Crystal record: RbKAgAs (P21/m)

RbKAgAs was derived from RbKAgP (P21/m) by replacing P by As.

How was it computed?
The geometry is from HSE06 (our DFT code, 420 eV cutoff) under symmetry constraints. Values from r2SCAN (our DFT code), the machine-learned potential PET-MAD-S 1.6 and r2SCAN+rVV10 (our DFT code) follow a separate relaxation.

Computing times, on virtual CPUs of a shared AMD EPYC server
Method | k-points | One run
HSE06 (our DFT code) | 5×5×4 | 49 s on 4 CPUs
r2SCAN (our DFT code) | 5×5×4 | 68 s on 1 CPU
r2SCAN+rVV10 (our DFT code) | 5×5×4 | 40 s on 1 CPU
DD-RSH-CAM (our DFT code) | 3×3×3 | 82 s on 1 CPU
PET-MAD-S 1.6 | n/a | under 1 s on 1 CPU
One run is the wall time to compute the 8-atom cell from scratch, at fixed geometry with those k-points, plus any analysis of its bands, orbitals and charges, which differs between methods. One run of DD-RSH-CAM (our DFT code) leaves out the run for its permittivity.

Where are the atoms?
The crystal is monoclinic (P21/m). Its primitive cell in extended XYZ format, in Å:
8
Lattice="6.4253 0 -0.0147 0 6.1827 0 -1.6462 0 6.4764" pbc="T T T"
As 1.112 4.637 1.693
As 3.667 1.546 4.769
K 4.415 4.637 3.115
K 0.364 1.546 3.347
Rb 1.62 4.637 5.272
Rb 3.159 1.546 1.189
Ag 0 3.091 0
Ag 0 0 0

What is known of its stability?
At 0 K, HSE06 finds no imaginary vibration at the zone centre, though N12 in the program VASP finds it unstable against strain.

What does the calculation predict?
Property | HSE06 | r2SCAN | PET-MAD-S 1.6 | r2SCAN+rVV10
Band gap (eV) | 1.68 | 1.49 | n/a | 1.46
Formation energy (eV/atom) | −0.429 | −0.487 | −0.491 | −0.474
Volume per atom (Å³) | 32.14 | 31.36 | 31.31 | 30.49
Bulk modulus (GPa) | n/a | n/a | 22 | n/a
Harmonic-mean electron mass (m_e) | n/a | n/a | n/a | 0.446
Shear modulus (GPa) | n/a | n/a | 11 | n/a

In HSE06 the gap is indirect. N12 in the program VASP disagrees on the harmonic-mean electron mass, giving 0.248 m_e.